Relaxed structures: MnIrPtGa

One point defect at a time was put into MnIrPtGa: Ga vacancy; Pt-on-Ga antisite. The perfect cell has 32 atoms. Its lattice was held, and the atoms relaxed.

A neutral Ga vacancy in MnIrPtGa (I-4m2), 32-atom cell, spin-polarized, relaxed in r2SCAN:
{"group": "I-4m2", "cell": {"a": 8.078, "c": 13.96}, "sites": [["Ga", "2a", 0, 0, 0], ["Ga", "4f", 0, 0.5, 0], ["Ga", "8h", 0.25, 0.25, 0.25], ["Ir", "8i", 0, 0.2484, 0.3706], ["Ir", "8i", 0, 0.2514, 0.8785], ["Mn", "2c", 0, 0.5, 0.25], ["Mn", "2d", 0, 0.5, 0.75], ["Mn", "4e", 0, 0, 0.2469], ["Mn", "8g", 0.2377, 0.2377, 0.5], ["Pt", "8i", 0, 0.2448, 0.6274], ["Pt", "8i", 0, 0.2495, 0.1207]]}

A neutral Ga vacancy in MnIrPtGa (I-4m2), 32-atom cell, spin-polarized, relaxed in PBEsol:
{"group": "I-4m2", "cell": {"a": 7.943, "c": 14.062}, "sites": [["Ga", "2a", 0, 0, 0], ["Ga", "4f", 0, 0.5, 0.5], ["Ga", "8h", 0.2497, 0.2503, 0.75], ["Ir", "8i", 0, 0.2473, 0.3727], ["Ir", "8i", 0, 0.2511, 0.8774], ["Mn", "2c", 0, 0.5, 0.25], ["Mn", "2d", 0, 0.5, 0.75], ["Mn", "4e", 0, 0, 0.2482], ["Mn", "8g", 0.2395, 0.2395, 0.5], ["Pt", "8i", 0, 0.2442, 0.6253], ["Pt", "8i", 0, 0.2494, 0.1218]]}

A neutral Pt-on-Ga antisite in MnIrPtGa (I-4m2), 32-atom cell, spin-polarized, relaxed in r2SCAN:
{"group": "I-4m2", "cell": {"a": 8.078, "c": 13.96}, "sites": [["Ga", "2d", 0, 0.5, 0.75], ["Ga", "4e", 0, 0, 0.25], ["Ga", "8g", 0.2494, 0.2494, 0], ["Ir", "8i", 0, 0.2478, 0.1182], ["Ir", "8i", 0, 0.2494, 0.6278], ["Mn", "2a", 0, 0, 0], ["Mn", "2b", 0, 0, 0.5], ["Mn", "4f", 0, 0.5, 0.504], ["Mn", "8h", 0.2413, 0.2587, 0.25], ["Pt", "2c", 0, 0.5, 0.25], ["Pt", "8i", 0, 0.2484, 0.3814], ["Pt", "8i", 0, 0.2502, 0.8718]]}

A neutral Pt-on-Ga antisite in MnIrPtGa (I-4m2), 32-atom cell, spin-polarized, relaxed in PBEsol:
{"group": "I-4m2", "cell": {"a": 7.943, "c": 14.062}, "sites": [["Ga", "2a", 0, 0, 0], ["Ga", "4f", 0, 0.5, 0.0003], ["Ga", "8h", 0.2495, 0.2505, 0.25], ["Ir", "8i", 0, 0.2503, 0.8771], ["Ir", "8i", 0, 0.252, 0.3689], ["Mn", "2c", 0, 0.5, 0.25], ["Mn", "2d", 0, 0.5, 0.75], ["Mn", "4e", 0, 0, 0.2467], ["Mn", "8g", 0.242, 0.242, 0.5], ["Pt", "2b", 0, 0, 0.5], ["Pt", "8i", 0, 0.2492, 0.1222], ["Pt", "8i", 0, 0.2517, 0.6303]]}
